PtPb2 (P31m)

This crystal was built from PtBi2 (P31m) by replacing Bi by Pb.

PBE: plane-wave DFT (GPAW), gave the structure
SevenNet-l3i5: machine-learned potential, relaxed for itself
LDA: plane-wave DFT (our DFT code), relaxed for itself

Computing times, on virtual CPUs of a shared Intel Xeon (Granite Rapids) server
Method | k-points | One run
PBE (GPAW) | 5×5×5 | not given
LDA (our DFT code) | 5×5×5 | 19 s on 1 CPU
r2SCAN (our DFT code) | 5×5×5 | 50 s on 1 CPU
SevenNet-l3i5 | n/a | under 1 s on 1 CPU
One run is the wall time to compute the 9-atom cell from scratch, at fixed geometry with those k-points, plus any analysis of its bands, orbitals and charges, which differs between methods.

The density of states is a broadened average over interpolated bands, and can be 20% or more from the value at the Fermi level itself.

data_PtPb2
_symmetry_space_group_name_H-M 'P31m'
_symmetry_Int_Tables_number 157
_cell_length_a 6.657
_cell_length_b 6.657
_cell_length_c 6.202
_cell_angle_alpha 90
_cell_angle_beta 90
_cell_angle_gamma 120
loop_
_atom_site_label
_atom_site_fract_x
_atom_site_fract_y
_atom_site_fract_z
Pt1 0 0.2548 0.9975
Pb1 0 0 0.3634
Pb2 0.3333 0.6667 0.2181
Pb3 0 0.606 0.7221

Property | Method and value
Formation energy (eV/atom) | PBE gives −0.164, SevenNet-l3i5 gives −0.167, LDA gives −0.152
Volume per atom (Å³) | PBE gives 26.45, SevenNet-l3i5 gives 27.20, LDA gives 24.17
Bulk modulus (GPa) | SevenNet-l3i5 gives 26
Density of states within 0.4 eV of E_F (states/eV per atom) | PBE gives 0.54, LDA gives 0.50

It has no band gap in PBE, and the states at the Fermi level are mainly Pt d and Pb p.

At 0 K, SevenNet-l3i5 finds no imaginary vibration in a supercell of 72 atoms.